Computed properties of BaSrGe4As4 (P2/m)

This crystal was built from SrGe2P2 (R-3m) by replacing 50% of the Sr by Ba in an ordered pattern, then replacing P by As.

How was it computed?
We optimised the atoms and lattice with plane-wave r2SCAN+rVV10 in our DFT code, keeping the symmetry. We then ran the hybrid HSE06 (our DFT code) on the result. For comparison we relaxed it with rVV10 (our DFT code) and LDA (GPAW).

Computing times, on virtual CPUs of a shared AMD EPYC server
Method | k-points | One run
r2SCAN+rVV10 (our DFT code) | 7×4×3 | 70 s on 1 CPU
rVV10 (our DFT code) | 7×4×3 | 64 s on 1 CPU
LDA (GPAW) | 7×4×3 | not given
r2SCAN (GPAW) | 7×4×3 | not given
HSE06 (our DFT code) | 4×3×2 | 56 s on 2 CPUs
One run is the wall time to compute the 10-atom cell from scratch, at fixed geometry with those k-points, plus any analysis of its bands, orbitals and charges, which differs between methods. Semilocal runs correct the energies, forces and stresses of HSE06 (our DFT code) for a coarse k-mesh, and a single run's time leaves them out.

The HSE06 k-mesh is coarse, which can put its gap about 0.1 eV off.

Where are the atoms?
The crystal is monoclinic, P2/m (No. 10), with a = 6.973 Å, b = 4.034 Å, c = 9.000 Å, β = 104.9°. Its sites are As 2n (0.090, 1/2, 0.749), 2m (0.422, 0, 0.245); Ge 2m (0.203, 0, 0.610), 2n (0.293, 1/2, 0.381); Ba 1a (0, 0, 0); Sr 1e (1/2, 1/2, 0). Ba has 6 As at 3.20 to 3.21 Å; Sr has 6 As at 3.14 to 3.15 Å.

What does the calculation predict?
Band gap (eV): r2SCAN+rVV10 gives 0.00, HSE06 gives 0.15, rVV10 gives 0.00, LDA gives 0.00
Formation energy (eV/atom): r2SCAN+rVV10 gives −0.472, rVV10 gives −0.439, LDA gives −0.434
Volume per atom (Å³): r2SCAN+rVV10 gives 24.47, rVV10 gives 26.38, LDA gives 23.43
Bulk modulus (GPa): rVV10 gives 41
Shear modulus (GPa): rVV10 gives 27
Highest TO phonon at Γ (cm⁻¹): r2SCAN+rVV10 gives 220, rVV10 gives 204

It has no band gap in r2SCAN+rVV10.

What is known of its stability?
At 0 K, r2SCAN+rVV10 finds no imaginary vibration at the zone centre.